Orthorhombic Mo3WO8F8 from first principles

This crystal was derived from WO2F2 (Cmcm) by replacing 75% of the W by Mo in an ordered pattern.

r2SCAN+rVV10: meta-GGA DFT (VASP), gave the structure
HSE06: hybrid DFT (VASP), at the r2SCAN+rVV10 geometry
rev-vdW-DF2: plane-wave DFT (VASP), relaxed for itself

Computing times, on virtual CPUs of a shared Intel Xeon server
Method | k-points | One run
r2SCAN+rVV10 (VASP) | 4×4×4 | 3.9 min on 12 CPUs
rev-vdW-DF2 (VASP) | 4×4×4 | 2.5 min on 12 CPUs
HSE06 (VASP) | 2×2×2 | 3.8 min on 16 CPUs
One run is the wall time to compute the 20-atom cell from scratch, at fixed geometry with those k-points, plus any analysis of its bands, orbitals and charges, which differs between methods.

Spin-orbit coupling is left out of the properties listed below, though the crystal holds W.

data_Mo3WO8F8
_symmetry_space_group_name_H-M 'Imm2'
_symmetry_Int_Tables_number 44
_cell_length_a 5.486
_cell_length_b 16.35
_cell_length_c 5.552
_cell_angle_alpha 90
_cell_angle_beta 90
_cell_angle_gamma 90
loop_
_atom_site_label
_atom_site_fract_x
_atom_site_fract_y
_atom_site_fract_z
O1 0.2524 0 0.4775
O2 0.2457 0 0.9789
O3 0.2457 0.25 0.0212
F1 0 0.1106 0.2519
F2 0 0.3887 0.2549
F3 0 0.1399 0.7446
F4 0 0.3601 0.7448
Mo1 0 0 0.1746
W1 0 0.5 0.1761
Mo2 0 0.25 0.8294

Mo has 2 F at 1.86 and 4 O at 1.72 to 2.21 Å; W has 2 F at 1.87 and 4 O at 1.75 to 2.18 Å.

Its r2SCAN+rVV10 energy of mixing from WO2F2 and MoO2F2 in the Cmcm structure is +3 meV/atom.

Property | r2SCAN+rVV10 | HSE06 | rev-vdW-DF2
Band gap (eV) | 3.08 | 4.09 | 2.65
Formation energy (eV/atom) | −2.506 | n/a | −2.417
Volume per atom (Å³) | 12.45 | n/a | 13.05
Harmonic-mean electron mass (m_e) | 0.851 | n/a | n/a

In r2SCAN+rVV10 the gap is indirect; the valence edge is mainly O p; the conduction edge is mainly Mo d and O p.